Crystal record: InAu3Sb (Pmmn)

InAu3Sb was built from InAu3Sn (Pmmn) by replacing Sn by Sb.

Method
Structure relaxed by r2SCAN in the program VASP. Relaxed separately: PBEsol (VASP) and the machine-learned potential PET-MAD-S 1.6.

Computing times, on virtual CPUs of a shared AMD EPYC server
Method | k-points | One run
r2SCAN (VASP) | 9×6×4 | 4.1 min on 4 CPUs
PBEsol (VASP) | 9×6×4 | 4.9 min on 1 CPU
MS-B86bl (VASP) | 9×6×4 | 1.8 min on 6 CPUs
PET-MAD-S 1.6 | n/a | under 1 s on 1 CPU
One run is the wall time to compute the 10-atom cell from scratch, at fixed geometry with those k-points, plus any analysis of its bands, orbitals and charges, which differs between methods.

The density of states is a broadened average over interpolated bands, and can be 20% or more from the value at the Fermi level itself. The k-mesh alone can make changes of about 3% in the density of states, so its trend here is hardly resolved.

Structure
The crystal is orthorhombic (Pmmn). Its primitive cell in POSCAR format:
InAu3Sb
1.0
3.93 0 0
0 5.6377 0
0 0 9.6757
In Sb Au
2 2 6
Direct
0 0 0.4523
0.5 0.5 0.5477
0 0.5 0.0954
0.5 0 0.9046
0 0 0.1178
0.5 0.5 0.8822
0 0.7514 0.7022
0.5 0.7486 0.2978
0 0.2486 0.7022
0.5 0.2514 0.2978

Stability
At 0 K, PET-MAD-S 1.6 finds no imaginary vibration in a supercell of 80 atoms.

Properties
Property | r2SCAN | PBEsol | PET-MAD-S 1.6
Formation energy (eV/atom) | −0.104 | −0.104 | −0.078
Volume per atom (Å³) | 21.44 | 20.73 | 21.42
Bulk modulus (GPa) | n/a | n/a | 86
Density of states within 0.4 eV of E_F (states/eV per atom) | 0.37 | 0.37 | n/a

It has no band gap in r2SCAN.